Orthorhombic In3Ga2AlP6 from first principles

This crystal was modelled from In3Ga2AlAs6 (C222; itself made from InGaAs2 by substitution) by replacing As by P.

Method
Structure relaxed by PBEsol in a DFT program. Also run on that structure: the hybrid HSE06+D3(BJ)-ATM. Relaxed separately: the machine-learned potential PET-OMAD-S.

Computing times, on virtual CPUs of a shared Intel Xeon (Granite Rapids) server
Method | k-points | Work | Runs | Total CPU time
PBEsol | 4×4×4 | 4 cells of 12 atoms, relaxed, some with phonons, elastic constants and permittivity | 163 | 3.7 h
HSE06+D3(BJ)-ATM | 3×3×2 | 4 cells of 12 atoms, fixed geometry | 4 | 37 min
PET-OMAD-S | n/a | 4 cells of 12 atoms, relaxed, some with phonons and elastic constants | 225 | 2.3 min
This crystal was computed as one of a series. A total includes any relaxation, mostly from another method's geometry, and further runs for band edges, spin states, other properties or references, whose cells and meshes can differ.

The formation energy's elemental references include orthorhombic P.

Properties
Property | Method and value
Band gap (eV) | PBEsol gives 1.15, HSE06+D3(BJ)-ATM gives 2.07
Formation energy (eV/atom) | PBEsol gives −0.318, PET-OMAD-S gives −0.312
Volume per atom (Å³) | PBEsol gives 22.68, PET-OMAD-S gives 22.70
Bulk modulus (GPa) | PBEsol gives 75, PET-OMAD-S gives 72

In PBEsol the gap is direct; the valence edge is mainly P p; the conduction edge is mainly P s and Ga s.

Stability
At 0 K, PBEsol finds no imaginary vibration at the zone centre.

Structure
The crystal is orthorhombic (C222). Its primitive cell in fractional coordinates:
a, b, c = 8.93, 8.93, 5.686 Å; α, β, γ = 90°, 90°, 143.11°
Al 0.5 0.5 0
Ga 0.1669 0.8331 0
Ga 0.8331 0.1669 0
P 0.3331 0.1662 0.7714
P 0.1662 0.3331 0.2286
P 0 0.5 0.7712
P 0.8338 0.6669 0.2286
P 0.6669 0.8338 0.7714
P 0.5 0 0.2288
In 0 0 0.5
In 0.6667 0.3333 0.5
In 0.3333 0.6667 0.5